Relaxed structures: HfAg3

In HfAg3, every Hf atom was replaced by Sc, Mn or Nb. Each began in the structure of HfAg3, and the atoms and the lattice relaxed within its symmetry.

HfAg3 (P4/nmm), relaxed in PBEsol (VASP):
{"group": "P4/nmm", "origin": 2, "cell": {"a": 3.014, "c": 15.75}, "sites": [["Ag", "2c", 0.25, 0.25, 0.202], ["Ag", "2c", 0.25, 0.25, 0.4405], ["Ag", "2c", 0.25, 0.25, 0.6779], ["Hf", "2c", 0.25, 0.25, 0.9326]]}

ScAg3 (P4/nmm), relaxed in PBEsol (VASP):
{"group": "P4/nmm", "origin": 2, "cell": {"a": 3.429, "c": 12.371}, "sites": [["Ag", "2c", 0.25, 0.25, 0.2048], ["Ag", "2c", 0.25, 0.25, 0.4405], ["Ag", "2c", 0.25, 0.25, 0.6748], ["Sc", "2c", 0.25, 0.25, 0.9178]]}

MnAg3 (P4/nmm), spin-polarized, relaxed in PBEsol (VASP):
{"group": "P4/nmm", "origin": 2, "cell": {"a": 2.827, "c": 15.78}, "sites": [["Ag", "2c", 0.25, 0.25, 0.1729], ["Ag", "2c", 0.25, 0.25, 0.4347], ["Ag", "2c", 0.25, 0.25, 0.6958], ["Mn", "2c", 0.25, 0.25, 0.9476]]}

NbAg3 (P4/nmm), unstable to distortion according to a learned potential, relaxed in PBEsol (VASP):
{"group": "P4/nmm", "origin": 2, "cell": {"a": 2.81, "c": 17.019}, "sites": [["Ag", "2c", 0.25, 0.25, 0.1941], ["Ag", "2c", 0.25, 0.25, 0.4392], ["Ag", "2c", 0.25, 0.25, 0.6828], ["Nb", "2c", 0.25, 0.25, 0.934]]}

NbAg3 (P4/nmm), held on the lattice of HfAg3, relaxed in r2SCAN (VASP):
{"group": "P4/nmm", "origin": 2, "cell": {"a": 3.043, "c": 16.024}, "sites": [["Ag", "2c", 0.25, 0.25, 0.1969], ["Ag", "2c", 0.25, 0.25, 0.4396], ["Ag", "2c", 0.25, 0.25, 0.6815], ["Nb", "2c", 0.25, 0.25, 0.9317]]}

NbAg3 (P4/nmm), held on the lattice of HfAg3, relaxed in PBEsol (VASP):
{"group": "P4/nmm", "origin": 2, "cell": {"a": 3.015, "c": 15.746}, "sites": [["Ag", "2c", 0.25, 0.25, 0.1973], ["Ag", "2c", 0.25, 0.25, 0.4396], ["Ag", "2c", 0.25, 0.25, 0.6812], ["Nb", "2c", 0.25, 0.25, 0.9312]]}
